Crystal record: YGaH4F2 (I4/mmm)

This crystal was derived from LuAlF6 (R-3) by replacing 66.7% of the F by H in an ordered pattern, then replacing Al by Ga, then replacing Lu by Y.

Method
Structure relaxed by PBEsol in the program VASP. Also run on that structure: the hybrid HSE06 (VASP). Relaxed separately: the machine-learned potential SevenNet-0 and r2SCAN (VASP).

Computing times, on virtual CPUs of a shared AMD EPYC server
Method | k-points | One run
PBEsol (VASP) | 6×6×6 | 1.8 min on 1 CPU
r2SCAN (VASP) | 6×6×6 | 96 s on 6 CPUs
B3PW91 (VASP) | 3×3×3 | 5.6 min on 2 CPUs
HSE06 (VASP) | 3×3×3 | 7.6 min on 2 CPUs
SevenNet-0 | n/a | under 1 s on 1 CPU
One run is the wall time to compute the 8-atom cell from scratch, at fixed geometry with those k-points, plus any analysis of its bands, orbitals and charges, which differs between methods. Semilocal runs correct the energies, forces and stresses of HSE06 (VASP) for a coarse k-mesh, and a single run's time leaves them out.

A machine-learned potential finds that this structure, once disturbed, distorts and gains at least 74 meV per atom. The HSE06 k-mesh is coarse, which can put its gap about 0.1 eV off.

Properties
Band gap (eV): PBEsol gives 1.87, HSE06 gives 3.27, r2SCAN gives 2.45
Formation energy (eV/atom): PBEsol gives −1.129, SevenNet-0 gives −1.098
Volume per atom (Å³): PBEsol gives 15.10, SevenNet-0 gives 15.41, r2SCAN gives 15.09
Harmonic-mean electron mass (m_e): HSE06 gives 0.831, r2SCAN gives 0.851
Highest TO phonon at Γ (cm⁻¹): PBEsol gives 1910, SevenNet-0 gives 2197

In PBEsol the gap is indirect; the valence edge is mainly H s and Y p; the conduction edge is mainly Y d.

Stability
At 0 K, PBEsol finds it unstable, with imaginary vibration at the zone centre (down to 253i cm⁻¹).

Structure
data_YGaH4F2
_symmetry_space_group_name_H-M 'I4/mmm'
_symmetry_Int_Tables_number 139
_cell_length_a 5.391
_cell_length_b 5.391
_cell_length_c 8.314
_cell_angle_alpha 90
_cell_angle_beta 90
_cell_angle_gamma 90
loop_
_atom_site_label
_atom_site_fract_x
_atom_site_fract_y
_atom_site_fract_z
H1 0.2798 0.2798 0
F1 0 0 0.2519
Ga1 0 0 0.5
Y1 0 0 0

Y has 2 F at 2.09 and 4 H at 2.13 Å; Ga has 2 F at 2.06 and 4 H at 1.68 Å.